Relaxed structures: Fe6PtNi2

In Fe6PtNi2, one Pt atom in 4 was replaced by Al, Ag or Au. All runs used one cell of 36 atoms, in which the atoms and the lattice relaxed.

Al substituting for Pt in Fe6PtNi2 (C2/m), 1 in 4, spin-polarized, relaxed in PBEsol (doubtful: the cells may differ in a second way, such as a distortion that only some of them made, so their differences needn't come from the stated change):
{"group": "C2/m", "cell": {"a": 9.521, "b": 7.937, "c": 11.85, "beta": 112.58}, "sites": [["Al", "2a", 0, 0, 0], ["Fe", "4i", 0.0563, 0.5, 0.2229], ["Fe", "4i", 0.0576, 0, 0.2202], ["Fe", "4i", 0.1638, 0.5, 0.6654], ["Fe", "4i", 0.1638, 0, 0.6644], ["Fe", "4i", 0.2167, 0, 0.8853], ["Fe", "4i", 0.2172, 0.5, 0.8873], ["Fe", "8j", 0.0565, 0.2495, 0.7251], ["Fe", "8j", 0.1662, 0.2487, 0.1656], ["Fe", "8j", 0.2175, 0.2496, 0.3858], ["Ni", "4i", 0.1158, 0, 0.4322], ["Ni", "4i", 0.1172, 0.5, 0.4337], ["Ni", "8j", 0.1138, 0.2422, 0.9401], ["Pt", "2b", 0, 0.5, 0], ["Pt", "4h", 0, 0.2506, 0.5]]}

Al substituting for Pt in Fe6PtNi2 (C2/m), 1 in 4, spin-polarized, relaxed in r2SCAN (doubtful: the cells may differ in a second way, such as a distortion that only some of them made, so their differences needn't come from the stated change):
{"group": "C2/m", "cell": {"a": 9.686, "b": 8.048, "c": 11.98, "beta": 112.68}, "sites": [["Al", "2a", 0, 0, 0], ["Fe", "4i", 0.0595, 0.5, 0.2236], ["Fe", "4i", 0.0601, 0, 0.2227], ["Fe", "4i", 0.1616, 0.5, 0.6643], ["Fe", "4i", 0.1619, 0, 0.6642], ["Fe", "4i", 0.2162, 0.5, 0.8867], ["Fe", "4i", 0.2168, 0, 0.8871], ["Fe", "8j", 0.0576, 0.2493, 0.725], ["Fe", "8j", 0.1645, 0.2475, 0.164], ["Fe", "8j", 0.2184, 0.2496, 0.3866], ["Ni", "4i", 0.1167, 0.5, 0.4324], ["Ni", "4i", 0.1168, 0, 0.4335], ["Ni", "8j", 0.1132, 0.2429, 0.9382], ["Pt", "2b", 0, 0.5, 0], ["Pt", "4h", 0, 0.2503, 0.5]]}

Ag substituting for Pt in Fe6PtNi2 (C2/m), 1 in 4, spin-polarized, relaxed in PBEsol:
{"group": "C2/m", "cell": {"a": 11.151, "b": 7.111, "c": 11.207, "beta": 109.99}, "sites": [["Ag", "2a", 0, 0, 0], ["Fe", "4i", 0.0052, 0, 0.6694], ["Fe", "4i", 0.0062, 0.5, 0.6682], ["Fe", "4i", 0.1672, 0, 0.888], ["Fe", "4i", 0.1673, 0.5, 0.8898], ["Fe", "4i", 0.1691, 0.5, 0.2234], ["Fe", "4i", 0.1701, 0, 0.2251], ["Fe", "8j", 0.0047, 0.2518, 0.1701], ["Fe", "8j", 0.1659, 0.25, 0.3906], ["Fe", "8j", 0.1707, 0.2499, 0.7221], ["Ni", "4i", 0.1734, 0.5, 0.5556], ["Ni", "4i", 0.1741, 0, 0.5565], ["Ni", "8j", 0.1743, 0.2515, 0.0567], ["Pt", "2b", 0, 0.5, 0], ["Pt", "4h", 0, 0.2491, 0.5]]}

Au substituting for Pt in Fe6PtNi2 (C2/m), 1 in 4, spin-polarized, relaxed in PBEsol:
{"group": "C2/m", "cell": {"a": 11.16, "b": 7.12, "c": 11.206, "beta": 109.96}, "sites": [["Au", "2a", 0, 0, 0], ["Fe", "4i", 0.0049, 0, 0.6688], ["Fe", "4i", 0.006, 0.5, 0.6681], ["Fe", "4i", 0.1661, 0.5, 0.8891], ["Fe", "4i", 0.1677, 0, 0.8886], ["Fe", "4i", 0.169, 0.5, 0.2234], ["Fe", "4i", 0.1705, 0, 0.2251], ["Fe", "8j", 0.0047, 0.2515, 0.1705], ["Fe", "8j", 0.166, 0.2501, 0.3908], ["Fe", "8j", 0.1705, 0.2496, 0.7219], ["Ni", "4i", 0.1734, 0.5, 0.5557], ["Ni", "4i", 0.174, 0, 0.5565], ["Ni", "8j", 0.1744, 0.2514, 0.057], ["Pt", "2b", 0, 0.5, 0], ["Pt", "4h", 0, 0.2494, 0.5]]}
